Relaxed structures: Hf2Ta3C5

Hydrostatic pressure was applied to Hf2Ta3C5. The atoms and the lattice relaxed at each pressure.

Hf2Ta3C5 (R-3m), relaxed in PBE (VASP):
{"group": "R-3m", "cell": {"a": 3.211, "c": 39.34}, "sites": [["C", "3b", 0, 0, 0.5], ["C", "6c", 0, 0, 0.0973], ["C", "6c", 0, 0, 0.3008], ["Hf", "6c", 0, 0, 0.2009], ["Ta", "3a", 0, 0, 0], ["Ta", "6c", 0, 0, 0.3984]]}

Hf2Ta3C5 (R-3m), at 1.5 GPa, relaxed in PBE (VASP):
{"group": "R-3m", "cell": {"a": 3.206, "c": 39.273}, "sites": [["C", "3b", 0, 0, 0.5], ["C", "6c", 0, 0, 0.0973], ["C", "6c", 0, 0, 0.3008], ["Hf", "6c", 0, 0, 0.2009], ["Ta", "3a", 0, 0, 0], ["Ta", "6c", 0, 0, 0.3984]]}

Hf2Ta3C5 (R-3m), at 3 GPa, relaxed in PBE (VASP):
{"group": "R-3m", "cell": {"a": 3.2, "c": 39.208}, "sites": [["C", "3b", 0, 0, 0.5], ["C", "6c", 0, 0, 0.0973], ["C", "6c", 0, 0, 0.3008], ["Hf", "6c", 0, 0, 0.2009], ["Ta", "3a", 0, 0, 0], ["Ta", "6c", 0, 0, 0.3985]]}

Hf2Ta3C5 (R-3m), at 4.5 GPa, relaxed in PBE (VASP):
{"group": "R-3m", "cell": {"a": 3.195, "c": 39.144}, "sites": [["C", "3b", 0, 0, 0.5], ["C", "6c", 0, 0, 0.0973], ["C", "6c", 0, 0, 0.3008], ["Hf", "6c", 0, 0, 0.2009], ["Ta", "3a", 0, 0, 0], ["Ta", "6c", 0, 0, 0.3985]]}
